Relaxed structures: BaSrTiSnO6

Biaxial strain was applied to BaSrTiSnO6 in the (100) plane. Positive strain is tensile. Indices refer to the conventional cell of the ordered crystal (Pmmm). On the tetragonal axes of the simpler crystal in which Sn and Ti aren't told apart, (100) is of the type {001}. The atoms and the rest of the lattice relaxed, so that the only stress is the imposed one.

BaSrTiSnO6 (Pmmm), unstable to distortion according to a learned potential, relaxed in LDA (VASP):
{"group": "Pmmm", "cell": {"a": 3.994, "b": 5.62, "c": 5.644}, "sites": [["Ba", "1a", 0, 0, 0], ["O", "1c", 0, 0, 0.5], ["O", "1e", 0, 0.5, 0], ["O", "4v", 0.5, 0.2477, 0.261], ["Sn", "1f", 0.5, 0.5, 0], ["Sr", "1g", 0, 0.5, 0.5], ["Ti", "1d", 0.5, 0, 0.5]]}

BaSrTiSnO6 (Pmmm), -1.2% biaxial strain in the (100) plane, relaxed in LDA (VASP):
{"group": "Pmmm", "cell": {"a": 4.025, "b": 5.553, "c": 5.576}, "sites": [["Ba", "1a", 0, 0, 0], ["O", "1c", 0, 0, 0.5], ["O", "1e", 0, 0.5, 0], ["O", "4v", 0.5, 0.2476, 0.2609], ["Sn", "1f", 0.5, 0.5, 0], ["Sr", "1g", 0, 0.5, 0.5], ["Ti", "1d", 0.5, 0, 0.5]]}

BaSrTiSnO6 (Pmmm), +1.2% biaxial strain in the (100) plane, relaxed in LDA (VASP):
{"group": "Pmmm", "cell": {"a": 3.965, "b": 5.688, "c": 5.712}, "sites": [["Ba", "1a", 0, 0, 0], ["O", "1c", 0, 0, 0.5], ["O", "1e", 0, 0.5, 0], ["O", "4v", 0.5, 0.2478, 0.2611], ["Sn", "1f", 0.5, 0.5, 0], ["Sr", "1g", 0, 0.5, 0.5], ["Ti", "1d", 0.5, 0, 0.5]]}

BaSrTiSnO6 (Pmmm), +2.4% biaxial strain in the (100) plane, relaxed in LDA (VASP):
{"group": "Pmmm", "cell": {"a": 3.939, "b": 5.755, "c": 5.779}, "sites": [["Ba", "1a", 0, 0, 0], ["O", "1c", 0, 0, 0.5], ["O", "1e", 0, 0.5, 0], ["O", "4v", 0.5, 0.2478, 0.2611], ["Sn", "1f", 0.5, 0.5, 0], ["Sr", "1g", 0, 0.5, 0.5], ["Ti", "1d", 0.5, 0, 0.5]]}

BaSrTiSnO6 (Pmmm), +2.4% biaxial strain in the (100) plane, other dimensions held, relaxed in LDA (VASP):
{"group": "Pmmm", "cell": {"a": 3.994, "b": 5.755, "c": 5.779}, "sites": [["Ba", "1a", 0, 0, 0], ["O", "1c", 0, 0, 0.5], ["O", "1e", 0, 0.5, 0], ["O", "4v", 0.5, 0.2474, 0.2609], ["Sn", "1f", 0.5, 0.5, 0], ["Sr", "1g", 0, 0.5, 0.5], ["Ti", "1d", 0.5, 0, 0.5]]}
